Relaxed structures: MgCdZn2S4

Films of MgCdZn2S4 with (11-20) faces were cut to different thicknesses. Each has the bulk's composition, and bare surfaces. Indices refer to the conventional cell of the ordered crystal (P3m1). The in-plane lattice was held at the bulk's, and all atoms relaxed.

MgCdZn2S4 (P3m1), relaxed in PBEsol (GPAW):
{"group": "P3m1", "cell": {"a": 3.908, "c": 12.905}, "sites": [["Cd", "1c", "2/3", "1/3", 0.0091], ["Mg", "1a", 0, 0, 0.7405], ["S", "1a", 0, 0, 0.4392], ["S", "1a", 0, 0, 0.9296], ["S", "1c", "2/3", "1/3", 0.2033], ["S", "1c", "2/3", "1/3", 0.6745], ["Zn", "1a", 0, 0, 0.2589], ["Zn", "1c", "2/3", "1/3", 0.4949]]}

The (11-20) surface of MgCdZn2S4 (P3m1), 3.9 Å film, relaxed in PBEsol (GPAW):
16
Lattice="12.9051 0 0 0 6.7683 0 0 0 14.9554" pbc="T T F"
S 1.033 5.479 6.195
S 4.25 1.267 6.31
S 10.471 1.046 6.459
S 7.329 5.741 6.484
Mg 3.199 6.043 7.032
Cd 12.794 0.666 7.136
Zn 6.316 0.891 7.106
Zn 9.455 5.94 7.186
Zn 9.455 2.556 7.769
Cd 12.794 4.05 7.82
Zn 6.316 4.275 7.849
Mg 3.199 2.659 7.924
S 7.329 2.357 8.471
S 10.471 4.43 8.496
S 4.25 4.651 8.645
S 1.033 2.095 8.76

The (11-20) surface of MgCdZn2S4 (P3m1), 5.9 Å film, relaxed in PBEsol (GPAW):
24
Lattice="12.9051 0 0 0 6.7683 0 0 0 16.9108" pbc="T T F"
S 0.919 5.404 6.215
S 4.223 1.293 6.34
S 10.33 1.236 6.464
S 7.277 5.601 6.492
Mg 3.192 5.946 6.688
Cd 12.684 0.708 6.76
Zn 6.321 0.825 6.94
Zn 9.423 6.015 6.987
S 1.002 2.104 8.455
Mg 3.492 2.268 8.455
S 7.302 2.299 8.455
Zn 9.692 2.272 8.455
Cd 0.185 4.495 8.455
S 10.46 4.54 8.455
S 4.196 4.615 8.455
Zn 6.566 4.569 8.455
Zn 9.423 6.015 9.924
Zn 6.321 0.825 9.971
Cd 12.684 0.708 10.151
Mg 3.192 5.946 10.223
S 10.33 1.236 10.447
S 7.277 5.601 10.419
S 4.223 1.293 10.571
S 0.919 5.404 10.695

The (11-20) surface of MgCdZn2S4 (P3m1), 7.8 Å film, relaxed in PBEsol (GPAW):
32
Lattice="12.9051 0 0 0 6.7683 0 0 0 18.8662" pbc="T T F"
S 0.907 5.464 6.109
S 4.23 1.252 6.299
S 10.313 1.192 6.486
S 7.269 5.618 6.521
Mg 3.144 5.965 6.77
Cd 12.667 0.709 6.85
Zn 6.293 0.814 7.038
Zn 9.389 6.01 7.112
Cd 0.073 4.477 8.238
Mg 3.433 2.29 8.315
Zn 9.657 2.272 8.403
Zn 6.538 4.537 8.406
S 0.971 2.146 8.477
S 7.289 2.29 8.504
S 10.423 4.516 8.508
S 4.191 4.594 8.468
S 10.423 1.132 10.358
S 4.191 1.21 10.398
S 0.971 5.531 10.389
S 7.289 5.674 10.362
Zn 6.538 1.153 10.46
Zn 9.657 5.656 10.463
Cd 0.073 1.093 10.628
Mg 3.433 5.675 10.551
Zn 9.389 2.625 11.755
Zn 6.293 4.198 11.828
Cd 12.667 4.093 12.016
Mg 3.144 2.58 12.096
S 7.269 2.234 12.345
S 10.313 4.576 12.381
S 4.23 4.636 12.567
S 0.907 2.08 12.757

The (11-20) surface of MgCdZn2S4 (P3m1), 9.8 Å film, relaxed in PBEsol (GPAW):
40
Lattice="12.9051 0 0 0 6.7683 0 0 0 20.8216" pbc="T T F"
S 0.885 5.447 6.1
S 4.226 1.257 6.3
S 10.275 1.205 6.52
S 7.253 5.606 6.557
Mg 3.134 5.962 6.707
Cd 12.634 0.702 6.765
Zn 6.282 0.808 7.043
Zn 9.372 6.011 7.126
S 0.974 2.165 8.344
Mg 3.441 2.271 8.341
Cd 0.069 4.5 8.268
S 4.182 4.58 8.396
S 7.274 2.295 8.511
Zn 9.634 2.268 8.465
Zn 6.528 4.542 8.463
S 10.417 4.506 8.507
Cd 0.002 1.135 10.411
Zn 6.542 1.135 10.411
S 10.372 1.145 10.411
S 4.203 1.181 10.411
S 0.917 5.559 10.411
Zn 9.659 5.65 10.411
Mg 3.368 5.66 10.411
S 7.292 5.653 10.411
S 7.274 2.295 12.311
S 10.417 4.506 12.315
Zn 9.634 2.268 12.356
Zn 6.528 4.542 12.358
S 4.182 4.58 12.425
S 0.974 2.165 12.478
Mg 3.441 2.271 12.481
Cd 0.069 4.5 12.554
Zn 9.372 6.011 13.696
Zn 6.282 0.808 13.779
Cd 12.634 0.702 14.056
Mg 3.134 5.962 14.115
S 10.275 1.205 14.301
S 7.253 5.606 14.264
S 4.226 1.257 14.522
S 0.885 5.447 14.722
